Computed properties of ZrNbNi2Si4 (Pmmm)

ZrNbNi2Si4 was derived from ZrNbTi2Si4 (Pmm2; itself made from TiSi by substitution) by replacing Ti by Mo, then replacing Mo by Ni.

Method
Structure relaxed by PBEsol in the program VASP. Relaxed separately: the machine-learned potential PET-OMat-S.

Computing times, on virtual CPUs of a shared server
Method | k-points | One run
PBEsol (VASP) | 11×5×9 | 4.2 min on 1 CPU
PET-OMat-S | n/a | under 1 s on 1 CPU
One run is the wall time to compute the 8-atom cell from scratch, at fixed geometry with those k-points, plus any analysis of its bands, orbitals and charges, which differs between methods.

The cell's proportions changed by 38% as it relaxed. A machine-learned potential finds that this structure, once disturbed, distorts and gains at least 203 meV per atom. The relaxed crystal lies within 0.1 Å of the higher symmetry P4/mmm. In a test of crystals so near a higher symmetry, about one in twenty had stopped over 1 meV per atom short of its minimum. The density of states is a broadened average over interpolated bands, and can be 20% or more from the value at the Fermi level itself. The properties listed below are for a state with no moment on Ni.

Structure
Orthorhombic, Pmmm (No. 47), with a = 3.624 Å, b = 3.678 Å, c = 8.341 Å
Si 2s (1/2, 0, 0.258), 2r (0, 1/2, 0.260)
Ni 1h (1/2, 1/2, 1/2), 1a (0, 0, 0)
Zr 1f (1/2, 1/2, 0)
Nb 1c (0, 0, 1/2)

Properties
Property | PBEsol | PET-OMat-S
Formation energy (eV/atom) | −0.327 | −0.243
Volume per atom (Å³) | 13.90 | 14.36
Bulk modulus (GPa) | n/a | 144
Density of states at E_F (states/eV per atom) | 0.88 | n/a

It has no band gap in PBEsol.

Stability
At 0 K, PET-OMat-S finds it unstable, with imaginary vibration at the zone centre (down to 169i cm⁻¹).